Relaxed structures: TiC

In TiC, every Ti atom was replaced by Zr, Nb or Hf. Each began in the structure of TiC, and the atoms and the lattice relaxed within its symmetry.

HfC (Fm-3m), relaxed in r2SCAN (GPAW):
{"group": "Fm-3m", "cell": {"a": 4.649}, "sites": [["C", "4b", 0, 0, 0.5], ["Hf", "4a", 0, 0, 0]]}

HfC (Fm-3m), held on the lattice of TiC, relaxed in PBEsol (Quantum ESPRESSO):
{"group": "Fm-3m", "cell": {"a": 4.293}, "sites": [["C", "4b", 0, 0, 0.5], ["Hf", "4a", 0, 0, 0]]}
